Relaxed structures: HfO2

One point defect at a time was put into HfO2: O vacancy; Hf vacancy. The perfect cell has 30 atoms. Its lattice was held, and the atoms relaxed.

A neutral O vacancy in HfO2 (I41/amd), 30-atom cell, relaxed in PBE (Quantum ESPRESSO):
29
Lattice="5.3117 -2.011 -6.033 -5.3117 -2.011 -6.033 -5.3117 6.033 -2.011" pbc="T T T"
O -4.797 1.988 -12.066
O -2.152 -0.004 -12.032
Hf -5.305 2.01 -10.054
O -3.165 2.041 -10.049
Hf -2.653 -2.015 -8.051
O -0.506 -2.001 -8.075
O -2.152 0.004 -8.078
Hf -0.011 0.004 -8.062
O -0.512 2.008 -8.069
O -4.796 2.016 -8.03
Hf -2.669 2.014 -8.036
Hf -5.306 -2.011 -6.033
O -3.158 -2.011 -6.033
O 3.167 -2.011 -6.033
O -5.824 0.003 -6.008
O 0.515 -0.005 -6.047
Hf 2.643 -0.003 -6.041
Hf -5.323 2.007 -6.015
O -3.193 2.008 -6.003
Hf -7.965 4.026 -6.026
O -5.818 4.012 -6.002
O -2.132 0.003 -4.029
Hf 0.006 0.001 -4.023
O 2.146 -0.03 -4.028
Hf -2.657 2.011 -4.022
O -0.481 2.011 -4.022
O -2.132 4.019 -4.015
O 0.515 0.023 -2.011
O -3.193 2.014 -2.041

A neutral Hf vacancy in HfO2 (I41/amd), 30-atom cell, spin-polarized, relaxed in PBE (Quantum ESPRESSO):
{"group": "I-4", "cell": {"a": 8.993, "c": 10.623}, "sites": [["Hf", "2c", 0, 0.5, 0.25], ["Hf", "8g", 0.0921, 0.7013, 0.4945], ["Hf", "8g", 0.0933, 0.1928, 0.7466], ["O", "4e", 0, 0, 0.228], ["O", "4f", 0, 0.5, 0.0522], ["O", "8g", 0.1, 0.2188, 0.9385], ["O", "8g", 0.1024, 0.2009, 0.5451], ["O", "8g", 0.1025, 0.6942, 0.6957], ["O", "8g", 0.103, 0.6994, 0.2961]]}
